Crystal record: InCr2VO8 (C2/m)

The starting structure is that of Cr3TlO8 (C2/m), with the Cr on one of its sites replaced by V, and Tl replaced by In.

Method
VASP relaxed the atoms and the lattice in PBE+U, with PBE PAW potentials (O, V_pv, Cr_pv, In_d), a 520 eV cutoff, Gaussian smearing of 0.05 eV, U = 3.25 eV on V d, U = 3.7 eV on Cr d and 5×5×3 k-points along the computed cell's own vectors. r2SCAN was run once at that geometry, with no U, from the same starting spins. Its potential for Cr has the 3p shell in the core. The spins are collinear and spin–orbit coupling is left out, so no moment has an orbital part. An atom's moment is the part within a sphere round it, so the atoms' moments needn't add up to the cell's. In a test, such moments on V to Ni lay typically 0.2 to 0.4 μB from measured ordered moments. In a test, a search of spin orders like the one below ended with antiparallel spins for three in four known antiferromagnets, and with parallel ones for seven in eight ferromagnets.

Computing times, on virtual CPUs of a shared server
Method | k-points | Work | Runs | Total CPU time
PBE+U (VASP) | 5×5×3 | 1 cell of 12 atoms, relaxed | 9 | 6.4 h
r2SCAN (VASP) | 5×5×3 | 1 cell of 12 atoms, fixed geometry | 1 | 26 min
A total includes any relaxation, mostly from another method's geometry, and further runs for band edges, spin states, other properties or references, whose cells and meshes can differ.

The PBE+U formation energy is against the pure elements, each relaxed by the same method but with no U on V or Cr. It includes the fitted corrections of Wang et al. (2021) that the Materials Project uses: −0.687 eV for each O, −1.700 eV for each V and −1.999 eV for each Cr. In a test on known compounds, such values lay typically 0.05 eV per atom from measured enthalpies, and over 0.18 in one case of ten. It doesn't show whether the crystal is stable against other compounds.

Structure
The crystal is monoclinic, C2/m (No. 12), with a = 9.003 Å, b = 5.567 Å, c = 7.696 Å, β = 92.5°. These and the sites are of the conventional cell, and the computed one has 12 atoms.

Element | Site | Position | Spin moment in PBE+U (μB) | Spin moment in r2SCAN (μB)
O | 4i | 0.2188, 0, 0.0716 | −0.05 | −0.06
O | 4i | 0.3098, 0, 0.4085 | −0.02 | −0.02
O | 8j | 0.4675, 0.2508, 0.1836 | −0.03 | −0.03
V | 2a | 0, 0, 0 | 1.78 | 1.62
Cr | 4i | 0.3634, 0, 0.2105 | 0.20 | 0.28
In | 2c | 0, 0, 1/2 | −0.01 | −0.01

Results
Net spin moment of the 12-atom cell: PBE+U gives 2.00 μB, r2SCAN gives 2.00 μB
Formation energy: PBE+U gives −1.820 eV/atom
Volume: PBE+U gives 16.06 Å³ per atom

In PBE+U the state given has parallel spins, and a gap at the computed k-points. Its spins started with sizes of 3 μB on V and 4 μB on Cr. The crystal was first relaxed from a start with parallel spins, and two other patterns of signs were then tried at that geometry. The first state is the one given. The nearest other had antiparallel spins that cancel, and lay within 1 meV per atom of V of it, above or below. So small a difference leaves the true order open. The relaxation kept the symmetry of the atoms and their starting spins. Any distortions of under 0.02 Å were then averaged out.